Relaxed structures: Co

Films of Co with (110) faces were cut to different thicknesses. Each has the bulk's composition, and bare surfaces. The in-plane lattice was held at the bulk's, and all atoms relaxed.

The (110) surface of Co (Fm-3m), 3.7 Å film, spin-polarized, relaxed in PBE (VASP):
3
Lattice="2.4877 0 0 0 3.5181 0 0 0 15.4883" pbc="T T F"
Co 1.244 1.759 6.611
Co 0 0 7.744
Co 1.244 1.759 8.877

The (110) surface of Co (Fm-3m), 5.0 Å film, spin-polarized, relaxed in PBE (VASP):
4
Lattice="2.4877 0 0 0 3.5181 0 0 0 16.7325" pbc="T T F"
Co 1.244 1.759 6.638
Co 0 0 7.69
Co 1.244 1.759 9.043
Co 0 0 10.095

The (110) surface of Co (Fm-3m), 6.2 Å film, spin-polarized, relaxed in PBE (VASP):
5
Lattice="2.4877 0 0 0 3.5181 0 0 0 17.9766" pbc="T T F"
Co 1.244 1.759 6.623
Co 0 0 7.704
Co 1.244 1.759 8.988
Co 0 0 10.273
Co 1.244 1.759 11.354

The (110) surface of Co (Fm-3m), 7.5 Å film, spin-polarized, relaxed in PBE (VASP):
6
Lattice="2.4877 0 0 0 3.5181 0 0 0 19.2208" pbc="T T F"
Co 1.244 1.759 6.635
Co 0 0 7.7
Co 1.244 1.759 8.997
Co 0 0 10.224
Co 1.244 1.759 11.521
Co 0 0 12.586
